Relaxed structures: GeSi9

One point defect at a time was put into GeSi9: Si vacancy (site 6 of 9); Si vacancy (site 7 of 9); Si vacancy (site 8 of 9). The perfect cell has 40 atoms. Its lattice was held, and the atoms relaxed.

A neutral Si vacancy (site 7 of 9) in GeSi9 (R3m), 40-atom cell, relaxed in PBEsol (GPAW):
{"group": "R3m", "cell": {"a": 7.729, "c": 47.28}, "sites": [["Ge", "3a", 0, 0, 0.001], ["Ge", "9b", 0.1757, 0.3514, 0.3318], ["Si", "3a", 0, 0, 0.0521], ["Si", "3a", 0, 0, 0.201], ["Si", "3a", 0, 0, 0.251], ["Si", "3a", 0, 0, 0.3998], ["Si", "3a", 0, 0, 0.4504], ["Si", "3a", 0, 0, 0.6085], ["Si", "3a", 0, 0, 0.8028], ["Si", "3a", 0, 0, 0.8536], ["Si", "9b", 0.0001, 0.5, 0.6498], ["Si", "9b", 0.0015, 0.5008, 0.6004], ["Si", "9b", 0.0017, 0.5009, 0.4518], ["Si", "9b", 0.002, 0.501, 0.4015], ["Si", "9b", 0.0052, 0.5026, 0.2024], ["Si", "9b", 0.0102, 0.5051, 0.2529], ["Si", "9b", 0.1671, 0.3343, 0.1847], ["Si", "9b", 0.1675, 0.3349, 0.1345], ["Si", "9b", 0.1686, 0.3372, 0.3836]]}

A neutral Si vacancy (site 8 of 9) in GeSi9 (R3m), 40-atom cell, relaxed in PBEsol (GPAW):
{"group": "R3m", "cell": {"a": 7.729, "c": 47.28}, "sites": [["Ge", "3a", 0, 0, 0.0025], ["Ge", "9b", 0.1682, 0.3365, 0.3327], ["Si", "3a", 0, 0, 0.0549], ["Si", "3a", 0, 0, 0.1992], ["Si", "3a", 0, 0, 0.2493], ["Si", "3a", 0, 0, 0.4003], ["Si", "3a", 0, 0, 0.4505], ["Si", "3a", 0, 0, 0.5949], ["Si", "3a", 0, 0, 0.646], ["Si", "3a", 0, 0, 0.8161], ["Si", "9b", 0.0023, 0.5011, 0.8], ["Si", "9b", 0.0032, 0.5016, 0.5985], ["Si", "9b", 0.0038, 0.5019, 0.6488], ["Si", "9b", 0.0087, 0.5044, 0.4032], ["Si", "9b", 0.0181, 0.509, 0.4541], ["Si", "9b", 0.1674, 0.3348, 0.1828], ["Si", "9b", 0.1678, 0.3357, 0.3843], ["Si", "9b", 0.1707, 0.3413, 0.5793], ["Si", "9b", 0.1776, 0.3551, 0.5285]]}
